Relaxed structures: Tl4ZrTe4

In Tl4ZrTe4, one Te atom in 12 (next to 4 Tl and 2 Zr) was replaced by Sb or I. All runs used one cell of 27 atoms, in which the atoms and the lattice relaxed.

Tl4ZrTe4 (C2/m), relaxed in r2SCAN (our DFT code):
{"group": "C2/m", "cell": {"a": 15.059, "b": 4.363, "c": 11.221, "beta": 121.39}, "sites": [["Te", "4i", 0.1036, 0.5, 0.9376], ["Te", "4i", 0.1711, 0, 0.2898], ["Tl", "4i", 0.082, 0.5, 0.4038], ["Tl", "4i", 0.1876, 0, 0.7637], ["Zr", "2a", 0, 0, 0]]}

Tl4ZrTe4 (C2/m), relaxed in PBEsol (our DFT code):
{"group": "C2/m", "cell": {"a": 14.553, "b": 4.295, "c": 10.905, "beta": 121.03}, "sites": [["Te", "4i", 0.1069, 0.5, 0.9366], ["Te", "4i", 0.1731, 0, 0.2933], ["Tl", "4i", 0.0797, 0.5, 0.4076], ["Tl", "4i", 0.1821, 0, 0.759], ["Zr", "2a", 0, 0, 0]]}

Tl4ZrTe4 (C2/m), relaxed in SCAN+rVV10 (VASP):
{"group": "C2/m", "cell": {"a": 14.73, "b": 4.336, "c": 10.974, "beta": 120.97}, "sites": [["Te", "4i", 0.1076, 0.5, 0.9387], ["Te", "4i", 0.1705, 0, 0.2947], ["Tl", "4i", 0.0772, 0.5, 0.4054], ["Tl", "4i", 0.1858, 0, 0.7557], ["Zr", "2a", 0, 0, 0]]}

Sb substituting for Te (next to 4 Tl and 2 Zr) in Tl4ZrTe4 (C2/m), 1 in 12, relaxed in r2SCAN (our DFT code):
27
Lattice="7.6474 -6.5352 0.2331 7.6474 6.5352 0.2331 -5.6123 0 9.1489" pbc="T T T"
Zr 7.585 -2.142 0.295
Zr 7.585 2.142 0.295
Te 5.717 -4.407 0.821
Sb 5.636 0 0.828
Te 5.717 4.407 0.821
Tl 3.499 -2.153 2.192
Tl 3.499 2.153 2.192
Tl 10.948 0 2.554
Te 1.007 0 2.728
Te 8.525 -2.204 3.029
Te 8.525 2.204 3.029
Tl 6.5 0 3.892
Tl 6.576 -4.443 4.052
Tl 6.576 4.443 4.052
Tl 3.118 -4.238 5.559
Tl 3.089 0 5.582
Tl 3.118 4.238 5.559
Te 1.059 -2.129 6.683
Te 1.059 2.129 6.683
Te 8.902 0 6.838
Tl -1.456 0 7.187
Tl 6.379 -2.1 7.287
Tl 6.379 2.1 7.287
Te 3.97 -4.298 8.789
Te 3.938 0 8.828
Te 3.97 4.298 8.789
Zr -5.55 0 9.146

Sb substituting for Te (next to 4 Tl and 2 Zr) in Tl4ZrTe4 (C2/m), 1 in 12, relaxed in PBEsol (our DFT code):
27
Lattice="7.4516 -6.4008 0.2555 7.4516 6.4008 0.2555 -5.4353 0 8.9319" pbc="T T T"
Zr 0.03 0 0.018
Zr 7.389 -2.088 0.286
Zr 7.389 2.088 0.286
Te 5.515 -4.286 0.861
Sb 5.478 0 0.905
Te 5.515 4.286 0.861
Tl 3.4 -2.081 2.179
Tl 3.4 2.081 2.179
Tl 10.721 0 2.502
Te 0.934 0 2.728
Te 8.384 -2.175 2.98
Te 8.384 2.175 2.98
Tl 6.425 0 3.957
Tl 6.383 -4.285 4.052
Tl 6.383 4.285 4.052
Tl 3.074 -4.252 5.387
Tl 3.084 0 5.384
Tl 3.074 4.252 5.387
Te 1.091 -2.119 6.479
Te 1.091 2.119 6.479
Te 8.581 0 6.737
Tl -1.298 0 7.053
Tl 6.173 -2.114 7.172
Tl 6.173 2.114 7.172
Te 3.917 -4.237 8.583
Te 3.913 0 8.58
Te 3.917 4.237 8.583

Sb substituting for Te (next to 4 Tl and 2 Zr) in Tl4ZrTe4 (C2/m), 1 in 12, relaxed in SCAN+rVV10 (VASP):
27
Lattice="7.5239 -6.4731 0.2623 7.5239 6.4731 0.2623 -5.4809 0 8.9575" pbc="T T T"
Zr 0.067 0 0.004
Zr 7.465 -2.128 0.337
Zr 7.465 2.128 0.337
Te 5.58 -4.374 0.819
Sb 5.491 0 0.84
Te 5.58 4.374 0.819
Tl 3.474 -2.119 2.227
Tl 3.474 2.119 2.227
Tl 10.748 0 2.605
Te 0.998 0 2.721
Te 8.365 -2.191 3.068
Te 8.365 2.191 3.068
Tl 6.341 0 3.84
Tl 6.419 -4.418 3.989
Tl 6.419 4.418 3.989
Tl 3.155 -4.164 5.465
Tl 3.11 0 5.501
Tl 3.155 4.164 5.465
Te 1.076 -2.103 6.548
Te 1.076 2.103 6.548
Te 8.845 0 6.709
Tl -1.408 0 7.008
Tl 6.329 -2.067 7.087
Tl 6.329 2.067 7.087
Te 3.992 -4.245 8.659
Te 3.949 0 8.687
Te 3.992 4.245 8.659

Sb substituting for Te (next to 4 Tl and 2 Zr) in Tl4ZrTe4 (C2/m), 1 in 12, relaxed in HSE06 (our DFT code):
27
Lattice="7.7605 -6.5136 0.2745 7.7605 6.5136 0.2745 -5.649 0 9.254" pbc="T T T"
Zr 0.019 0 0.011
Zr 7.698 -2.134 0.32
Zr 7.698 2.134 0.32
Te 5.852 -4.359 0.962
Sb 5.818 0 0.983
Te 5.852 4.359 0.962
Tl 3.473 -2.101 2.069
Tl 3.473 2.101 2.069
Tl 11.091 0 2.434
Te 1.005 0 2.742
Te 8.773 -2.216 3.011
Te 8.773 2.216 3.011
Tl 6.805 0 4.022
Tl 6.801 -4.363 4.182
Tl 6.801 4.363 4.182
Tl 3.077 -4.34 5.639
Tl 3.07 0 5.629
Tl 3.077 4.34 5.639
Te 1.124 -2.168 6.808
Te 1.124 2.168 6.808
Te 8.902 0 7.088
Tl -1.242 0 7.461
Tl 6.517 -2.159 7.626
Tl 6.517 2.159 7.626
Te 3.97 -4.33 8.856
Te 3.949 0 8.871
Te 3.97 4.33 8.856

I substituting for Te (next to 4 Tl and 2 Zr) in Tl4ZrTe4 (C2/m), 1 in 12, relaxed in r2SCAN (our DFT code):
27
Lattice="7.5472 -6.5501 0.0007 7.5472 6.5501 0.0007 -5.8268 0 9.5816" pbc="T T T"
Zr 15.04 0 0.04
Te 5.618 -4.36 0.608
I 5.639 0 0.557
Te 5.618 4.36 0.608
Tl 10.921 0 2.222
Tl 3.239 -2.245 2.326
Tl 3.239 2.245 2.326
Te 8.394 -2.151 2.766
Te 0.877 0 2.802
Te 8.394 2.151 2.766
Tl 6.407 -4.357 3.838
Tl 6.407 4.357 3.838
Tl 6.453 0 4.071
Tl 2.811 -4.323 5.704
Tl 2.811 4.323 5.704
Tl 2.847 0 5.771
Te 0.811 -2.175 6.837
Te 8.403 0 6.791
Te 0.811 2.175 6.837
Tl -1.639 0 7.054
Tl 5.9 -2.147 7.36
Tl 5.9 2.147 7.36
Te 3.736 -4.444 8.954
Te 3.651 0 8.989
Te 3.736 4.444 8.954
Zr 1.859 -2.379 9.538
Zr 1.859 2.379 9.538

I substituting for Te (next to 4 Tl and 2 Zr) in Tl4ZrTe4 (C2/m), 1 in 12, relaxed in PBEsol (our DFT code):
27
Lattice="7.1722 -6.4711 -0.0181 7.1722 6.4711 -0.0181 -5.5611 0 9.3758" pbc="T T T"
Zr 14.296 0 -0.015
I 5.33 0 0.506
Te 5.286 -4.299 0.566
Te 5.286 4.299 0.566
Tl 3.137 -2.217 2.345
Tl 10.449 0 2.265
Tl 3.137 2.217 2.345
Te 7.964 -2.107 2.729
Te 7.964 2.107 2.729
Te 0.825 0 2.766
Tl 5.99 -4.3 3.797
Tl 5.99 4.3 3.797
Tl 5.966 0 3.974
Tl 2.723 -4.206 5.521
Tl 2.723 4.206 5.521
Tl 2.747 0 5.573
Te 8.008 0 6.567
Te 0.727 -2.116 6.668
Te 0.727 2.116 6.668
Tl -1.727 0 6.766
Tl 5.554 -2.116 7.073
Tl 5.554 2.116 7.073
Te 3.613 -4.404 8.753
Te 3.531 0 8.8
Te 3.613 4.404 8.753
Zr 1.778 -2.327 9.326
Zr 1.778 2.327 9.326

I substituting for Te (next to 4 Tl and 2 Zr) in Tl4ZrTe4 (C2/m), 1 in 12, relaxed in SCAN+rVV10 (VASP):
27
Lattice="7.2965 -6.5166 -0.0088 7.2965 6.5166 -0.0088 -5.6453 0 9.4461" pbc="T T T"
Zr 14.54 0 0.028
I 5.436 0 0.515
Te 5.391 -4.311 0.56
Te 5.391 4.311 0.56
Tl 10.603 0 2.293
Tl 3.116 -2.189 2.383
Tl 3.116 2.189 2.383
Te 8.113 -2.13 2.764
Te 0.752 0 2.831
Te 8.113 2.13 2.764
Tl 6.062 -4.273 3.803
Tl 6.062 4.273 3.803
Tl 6.106 0 3.987
Tl 2.765 -4.272 5.603
Tl 2.821 0 5.631
Tl 2.765 4.272 5.603
Te 8.139 0 6.65
Te 0.799 -2.132 6.71
Te 0.799 2.132 6.71
Tl -1.656 0 6.772
Tl 5.709 -2.148 7.126
Tl 5.709 2.148 7.126
Te 3.67 -4.441 8.85
Te 3.67 4.441 8.85
Te 3.613 0 8.883
Zr 1.832 -2.34 9.404
Zr 1.832 2.34 9.404

I substituting for Te (next to 4 Tl and 2 Zr) in Tl4ZrTe4 (C2/m), 1 in 12, relaxed in HSE06 (our DFT code):
27
Lattice="7.6681 -6.5046 -0.0417 7.6681 6.5046 -0.0417 -5.974 0 9.698" pbc="T T T"
Zr 15.282 0 -0.051
I 5.809 0 0.508
Te 5.737 -4.334 0.593
Te 5.737 4.334 0.593
Tl 11.042 0 2.117
Tl 3.257 -2.213 2.291
Tl 3.257 2.213 2.291
Te 8.552 -2.148 2.702
Te 8.552 2.148 2.702
Te 0.898 0 2.788
Tl 6.557 -4.325 3.797
Tl 6.557 4.325 3.797
Tl 6.613 0 4.014
Tl 2.764 -4.331 5.784
Tl 2.764 4.331 5.784
Tl 2.785 0 5.858
Te 8.433 0 6.839
Te 0.768 -2.194 6.92
Te 0.768 2.194 6.92
Tl -1.638 0 7.167
Tl 5.951 -2.125 7.46
Tl 5.951 2.125 7.46
Te 3.714 -4.442 9.008
Te 3.572 0 9.049
Te 3.714 4.442 9.008
Zr 1.836 -2.414 9.605
Zr 1.836 2.414 9.605
